Relaxed structures: In3Se

In In3Se, a fraction x of the Se atoms was replaced by S. Every composition used one cell of 16 atoms with 4 of these sites, and the atoms and the lattice relaxed.

In3Se (R-3m), relaxed in HSE06:
{"group": "R-3m", "cell": {"a": 3.961, "c": 23.822}, "sites": [["In", "3a", 0, 0, 0], ["In", "6c", 0, 0, 0.2426], ["Se", "3b", 0, 0, 0.5]]}

In12Se3S (R-3m), relaxed in PBEsol:
{"group": "R-3m", "cell": {"a": 7.772, "c": 23.429}, "sites": [["In", "3a", 0, 0, 0], ["In", "6c", 0, 0, 0.2437], ["In", "9e", 0, 0.5, 0], ["In", "18h", 0.0076, 0.5038, 0.2422], ["S", "3b", 0, 0, 0.5], ["Se", "9d", 0, 0.5, 0.5]]}

In12Se3S (R-3m), relaxed in HSE06:
{"group": "R-3m", "cell": {"a": 7.852, "c": 24.017}, "sites": [["In", "3b", 0, 0, 0.5], ["In", "6c", 0, 0, 0.2575], ["In", "9d", 0, 0.5, 0.5], ["In", "18h", 0.0074, 0.5037, 0.7409], ["S", "3a", 0, 0, 0], ["Se", "9e", 0, 0.5, 0]]}

In6SeS (P2/m), relaxed in r2SCAN:
{"group": "P2/m", "cell": {"a": 6.804, "b": 3.935, "c": 8.093, "beta": 106.35}, "sites": [["In", "1a", 0, 0, 0], ["In", "1e", 0.5, 0.5, 0], ["In", "2m", 0.25, 0, 0.7288], ["In", "2n", 0.2647, 0.5, 0.2754], ["S", "1g", 0.5, 0, 0.5], ["Se", "1f", 0, 0.5, 0.5]]}

In6SeS (P2/m), relaxed in PBEsol:
{"group": "P2/m", "cell": {"a": 6.653, "b": 3.856, "c": 8.186, "beta": 105.88}, "sites": [["In", "1a", 0, 0, 0], ["In", "1e", 0.5, 0.5, 0], ["In", "2m", 0.25, 0, 0.7261], ["In", "2n", 0.2664, 0.5, 0.2783], ["S", "1g", 0.5, 0, 0.5], ["Se", "1f", 0, 0.5, 0.5]]}

In6SeS (P2/m), relaxed in HSE06:
{"group": "P2/m", "cell": {"a": 6.739, "b": 3.895, "c": 8.342, "beta": 105.68}, "sites": [["In", "1a", 0, 0, 0], ["In", "1e", 0.5, 0.5, 0], ["In", "2m", 0.2487, 0, 0.7232], ["In", "2n", 0.2673, 0.5, 0.2811], ["S", "1g", 0.5, 0, 0.5], ["Se", "1f", 0, 0.5, 0.5]]}

In12SeS3 (R-3m), relaxed in PBEsol:
{"group": "R-3m", "cell": {"a": 7.62, "c": 23.777}, "sites": [["In", "3b", 0, 0, 0.5], ["In", "6c", 0, 0, 0.2609], ["In", "9d", 0, 0.5, 0.5], ["In", "18h", 0.0073, 0.5037, 0.2595], ["S", "9e", 0, 0.5, 0], ["Se", "3a", 0, 0, 0]]}

In12SeS3 (R-3m), relaxed in HSE06:
{"group": "R-3m", "cell": {"a": 7.72, "c": 24.112}, "sites": [["In", "3b", 0, 0, 0.5], ["In", "6c", 0, 0, 0.2615], ["In", "9d", 0, 0.5, 0.5], ["In", "18h", 0.0071, 0.5035, 0.2601], ["S", "9e", 0, 0.5, 0], ["Se", "3a", 0, 0, 0]]}

In3S (R-3m), relaxed in r2SCAN:
{"group": "R-3m", "cell": {"a": 3.866, "c": 23.461}, "sites": [["In", "3a", 0, 0, 0], ["In", "6c", 0, 0, 0.2402], ["S", "3b", 0, 0, 0.5]]}

In3S (R-3m), relaxed in PBEsol:
{"group": "R-3m", "cell": {"a": 3.777, "c": 23.808}, "sites": [["In", "3a", 0, 0, 0], ["In", "6c", 0, 0, 0.2393], ["S", "3b", 0, 0, 0.5]]}

In3S (R-3m), relaxed in HSE06:
{"group": "R-3m", "cell": {"a": 3.829, "c": 24.133}, "sites": [["In", "3a", 0, 0, 0], ["In", "6c", 0, 0, 0.2387], ["S", "3b", 0, 0, 0.5]]}
